Relaxed structures: C8H8N2Se2

In C8H8N2Se2 at 3 GPa, every N atom was replaced by P, As or Sb. Each began in the structure of C8H8N2Se2, and the atoms and the lattice relaxed at 3 GPa within its symmetry.

C8H8N2Se2 (C2/c), at 3 GPa, relaxed in rVV10:
{"group": "C2/c", "cell": {"a": 9.25, "b": 12.478, "c": 7.835, "beta": 118.87}, "sites": [["C", "4e", 0, 0.1142, 0.25], ["C", "4e", 0, 0.3366, 0.25], ["C", "8f", 0.0575, 0.2818, 0.4268], ["C", "8f", 0.0612, 0.1686, 0.427], ["C", "8f", 0.1135, 0.3488, 0.5967], ["H", "4e", 0, 0.0267, 0.25], ["H", "4e", 0, 0.424, 0.25], ["H", "8f", 0.1108, 0.4352, 0.5735], ["H", "8f", 0.1124, 0.1233, 0.5624], ["H", "8f", 0.1806, 0.2356, 0.8118], ["N", "8f", 0.1729, 0.317, 0.7764], ["Se", "8f", 0.2412, 0.0886, 0.0089]]}

C8H8P2Se2 (C2/c), at 3 GPa, relaxed in rVV10:
{"group": "C2/c", "cell": {"a": 9.538, "b": 13.083, "c": 7.998, "beta": 117.59}, "sites": [["C", "4e", 0, 0.1039, 0.25], ["C", "4e", 0, 0.1087, 0.75], ["C", "8f", 0.1099, 0.0523, 0.4083], ["C", "8f", 0.1161, 0.0566, 0.908], ["C", "8f", 0.2298, 0.1153, 0.0594], ["H", "4e", 0, 0.187, 0.25], ["H", "4e", 0, 0.1917, 0.75], ["H", "8f", 0.138, 0.4677, 0.2029], ["H", "8f", 0.19, 0.0959, 0.5311], ["H", "8f", 0.2157, 0.198, 0.052], ["P", "8f", 0.1138, 0.428, 0.7339], ["Se", "8f", 0.0529, 0.3246, 0.5002]]}

C8H8As2Se2 (C2/c), at 3 GPa, relaxed in rVV10:
{"group": "C2/c", "cell": {"a": 9.75, "b": 13.343, "c": 8.64, "beta": 121.83}, "sites": [["As", "8f", 0.1299, 0.4487, 0.7138], ["C", "4e", 0, 0.0992, 0.25], ["C", "4e", 0, 0.1093, 0.75], ["C", "8f", 0.1018, 0.0482, 0.4106], ["C", "8f", 0.1089, 0.058, 0.9119], ["C", "8f", 0.2178, 0.1132, 0.0728], ["H", "4e", 0, 0.1809, 0.25], ["H", "4e", 0, 0.1908, 0.75], ["H", "8f", 0.0891, 0.3418, 0.1177], ["H", "8f", 0.1758, 0.0901, 0.5361], ["H", "8f", 0.2056, 0.1946, 0.0674], ["Se", "8f", 0.0755, 0.305, 0.5212]]}

C8H8Sb2Se2 (C2/c), at 3 GPa, relaxed in rVV10:
{"group": "C2/c", "cell": {"a": 10.053, "b": 10.915, "c": 9.023, "beta": 104.05}, "sites": [["C", "4e", 0, 0.0785, 0.75], ["C", "4e", 0, 0.3325, 0.75], ["C", "8f", 0.0456, 0.1419, 0.8868], ["C", "8f", 0.0518, 0.2699, 0.8887], ["C", "8f", 0.1087, 0.3404, 0.0321], ["H", "4e", 0, 0.0209, 0.25], ["H", "4e", 0, 0.4325, 0.75], ["H", "8f", 0.0407, 0.4151, 0.0483], ["H", "8f", 0.079, 0.0899, 0.9924], ["H", "8f", 0.2087, 0.3808, 0.0338], ["Sb", "8f", 0.155, 0.2343, 0.2511], ["Se", "8f", 0.2373, 0.4189, 0.4031]]}
